Relaxed structures: As

In pure As, every As atom was replaced by Si, In or Bi. Each began in the structure of As, and the atoms and the lattice relaxed within its symmetry.

As (Pm-3m), unstable to distortion according to a learned potential, relaxed in revPBE (ABINIT):
{"group": "Pm-3m", "cell": {"a": 2.747}, "sites": [["As", "1a", 0, 0, 0]]}

As (Pm-3m), unstable to distortion according to a learned potential, relaxed in SCAN (GPAW):
{"group": "Pm-3m", "cell": {"a": 2.694}, "sites": [["As", "1a", 0, 0, 0]]}

Si (Pm-3m), unstable to distortion according to a learned potential, relaxed in revPBE (ABINIT):
{"group": "Pm-3m", "cell": {"a": 2.541}, "sites": [["Si", "1a", 0, 0, 0]]}

Si (Pm-3m), unstable to distortion according to a learned potential, relaxed in SCAN (GPAW):
{"group": "Pm-3m", "cell": {"a": 2.514}, "sites": [["Si", "1a", 0, 0, 0]]}

In (Pm-3m), unstable to distortion according to a learned potential, relaxed in revPBE (ABINIT):
{"group": "Pm-3m", "cell": {"a": 3.13}, "sites": [["In", "1a", 0, 0, 0]]}

In (Pm-3m), unstable to distortion according to a learned potential, relaxed in SCAN (GPAW):
{"group": "Pm-3m", "cell": {"a": 3.011}, "sites": [["In", "1a", 0, 0, 0]]}

Bi (Pm-3m), unstable to distortion according to a learned potential, relaxed in revPBE (ABINIT):
{"group": "Pm-3m", "cell": {"a": 3.3}, "sites": [["Bi", "1a", 0, 0, 0]]}

Bi (Pm-3m), unstable to distortion according to a learned potential, relaxed in SCAN (GPAW):
{"group": "Pm-3m", "cell": {"a": 3.228}, "sites": [["Bi", "1a", 0, 0, 0]]}
